Relaxed structures: La3RuTe

Films of La3RuTe with (010) faces were cut to different thicknesses. Each has the bulk's composition, and bare surfaces. Indices refer to the conventional cell of the ordered crystal (C2/m). The in-plane lattice was held at the bulk's, and all atoms relaxed.

The (010) surface of La3RuTe (C2/m), 4.3 Å film, relaxed in r2SCAN:
20
Lattice="11.485 -0.119 0 -3.3357 11.9811 0 0 0 15.1572" pbc="T T F"
La 5.467 4.367 5.913
La 2.682 7.496 5.913
La 6.814 0.948 6.55
La 1.336 10.914 6.55
La 1.469 1.883 6.8
La 6.681 9.979 6.8
Ru 3.831 2.22 6.854
Ru 4.319 9.642 6.854
Te 0.089 4.844 7.193
Te 8.061 7.018 7.193
Te 9.729 1.027 7.964
Te -1.579 10.835 7.964
Ru 5.987 3.652 8.303
Ru 2.163 8.21 8.303
La 8.348 3.989 8.357
La -0.199 7.874 8.357
La 3.003 4.924 8.607
La 5.146 6.938 8.607
La 4.35 1.505 9.244
La 3.799 10.357 9.244

The (010) surface of La3RuTe (C2/m), 4.3 Å film, relaxed in PBEsol:
20
Lattice="11.2182 -0.0072 0 -3.1434 11.8108 0 0 0 15.1572" pbc="T T F"
La 5.356 4.314 5.882
La 2.719 7.49 5.882
La 6.682 0.968 6.601
La 1.392 10.835 6.601
La 1.407 1.879 6.807
La 6.667 9.925 6.807
Ru 3.785 2.234 6.857
Ru 4.29 9.57 6.857
Te 0.095 4.797 7.2
Te 7.98 7.007 7.2
Te 9.551 1.102 7.957
Te -1.477 10.702 7.957
Ru 5.862 3.665 8.3
Ru 2.213 8.139 8.3
La 8.239 4.019 8.351
La -0.164 7.784 8.351
La 2.964 4.93 8.556
La 5.111 6.874 8.556
La 4.291 1.584 9.275
La 3.784 10.219 9.275

The (010) surface of La3RuTe (C2/m), 6.5 Å film, relaxed in r2SCAN:
30
Lattice="11.485 -0.119 0 -3.3357 11.9811 0 0 0 17.3144" pbc="T T F"
La 5.584 4.647 6.217
La 2.565 7.215 6.217
La 1.468 2.019 6.318
La 6.682 9.843 6.318
Ru 3.696 2.278 6.482
Ru 4.453 9.584 6.482
La 6.982 1.435 6.583
Te 0.143 5.012 6.587
Te 8.006 6.85 6.587
La 1.167 10.427 6.583
La 4.086 0.795 8.657
Te 9.946 1.204 8.657
Ru 5.927 3.243 8.657
La 8.698 4.363 8.657
La 2.837 4.511 8.657
La 5.312 7.351 8.657
La -0.549 7.499 8.657
Ru 2.222 8.619 8.657
Te -1.797 10.658 8.657
La 4.063 11.067 8.657
La 6.982 1.435 10.731
Te 0.143 5.012 10.727
Te 8.006 6.85 10.727
La 1.167 10.427 10.731
Ru 3.696 2.278 10.832
Ru 4.453 9.584 10.832
La 1.468 2.019 10.996
La 6.682 9.843 10.996
La 5.584 4.647 11.098
La 2.565 7.215 11.098

The (010) surface of La3RuTe (C2/m), 6.5 Å film, relaxed in PBEsol:
30
Lattice="11.2182 -0.0072 0 -3.1434 11.8108 0 0 0 17.3144" pbc="T T F"
La 5.546 4.735 6.292
La 2.529 7.069 6.292
La 1.401 1.959 6.504
Ru 3.66 2.402 6.544
Ru 4.415 9.402 6.544
La 6.674 9.845 6.504
La 6.91 1.522 6.65
Te 0.129 4.922 6.646
Te 7.946 6.881 6.646
La 1.165 10.282 6.65
La 4.029 0.85 8.657
Te 9.732 1.227 8.657
Ru 5.855 3.232 8.657
La 8.638 4.396 8.657
La 2.816 4.455 8.657
La 5.258 7.349 8.657
La -0.564 7.407 8.657
Ru 2.22 8.571 8.657
Te -1.657 10.576 8.657
La 4.045 10.954 8.657
La 6.91 1.522 10.664
Te 0.129 4.922 10.668
Te 7.946 6.881 10.668
La 1.165 10.282 10.664
La 1.401 1.959 10.81
Ru 3.66 2.402 10.771
Ru 4.415 9.402 10.771
La 6.674 9.845 10.81
La 5.546 4.735 11.022
La 2.529 7.069 11.022

The (010) surface of La3RuTe (C2/m), 8.6 Å film, relaxed in r2SCAN:
40
Lattice="11.485 -0.119 0 -3.3357 11.9811 0 0 0 19.4716" pbc="T T F"
La 7.408 0.802 6.263
La 0.742 11.06 6.263
La 5.577 4.387 6.356
La 2.572 7.475 6.356
Te 0.24 4.906 6.486
Te 7.909 6.957 6.486
Ru 4.101 1.424 6.636
Ru 4.048 10.438 6.636
La 1.18 1.605 6.738
La 6.97 10.257 6.738
Ru 6.3 2.946 8.098
Ru 1.849 8.916 8.098
La 8.895 4.323 8.402
La -0.745 7.539 8.402
Te 9.957 1.07 8.706
Te -1.808 10.792 8.706
La 2.46 4.054 8.782
La 5.689 7.808 8.782
La 4.131 1.025 9.188
La 4.018 10.838 9.188
La 5.686 4.847 10.284
La 2.463 7.015 10.284
La 7.357 1.817 10.689
La 0.793 10.045 10.689
Te -0.14 4.802 10.765
Te 8.289 7.06 10.765
La 0.923 1.548 11.069
La 7.227 10.314 11.069
Ru 3.517 2.926 11.374
Ru 4.632 8.937 11.374
La 8.637 4.266 12.733
La -0.488 7.596 12.733
Ru 5.716 4.447 12.835
Ru 2.433 7.415 12.835
Te 9.577 0.966 12.986
Te -1.428 10.896 12.986
La 4.24 1.485 13.115
La 3.909 10.378 13.115
La 2.409 5.069 13.208
La 5.74 6.793 13.208

The (010) surface of La3RuTe (C2/m), 8.6 Å film, relaxed in PBEsol:
40
Lattice="11.2182 -0.0072 0 -3.1434 11.8108 0 0 0 19.4716" pbc="T T F"
La 7.219 0.89 6.394
La 5.485 4.423 6.367
La 2.59 7.38 6.367
La 0.855 10.914 6.394
Te 0.28 4.862 6.506
Te 7.795 6.942 6.506
Ru 3.997 1.494 6.781
La 1.141 1.567 6.81
La 6.934 10.237 6.81
Ru 4.078 10.309 6.781
Ru 6.146 2.971 8.15
Ru 1.929 8.833 8.15
La 8.769 4.365 8.404
La -0.694 7.438 8.404
La 2.475 3.992 8.726
La 5.6 7.812 8.726
Te 9.718 1.141 8.772
Te -1.643 10.662 8.772
La 4.044 0.997 9.307
La 4.031 10.806 9.307
La 5.602 4.901 10.164
La 2.472 6.903 10.164
La 7.172 1.906 10.745
Te -0.071 4.757 10.7
Te 8.146 7.047 10.7
La 0.903 9.897 10.745
La 0.878 1.533 11.068
La 7.197 10.271 11.068
Ru 3.5 2.927 11.321
Ru 4.574 8.876 11.321
La 8.506 4.331 12.662
Ru 5.649 4.404 12.691
Ru 2.425 7.4 12.691
La -0.431 7.472 12.662
Te 9.367 1.036 12.966
Te -1.292 10.767 12.966
La 4.162 1.475 13.105
La 2.427 5.008 13.078
La 5.648 6.795 13.078
La 3.913 10.329 13.105
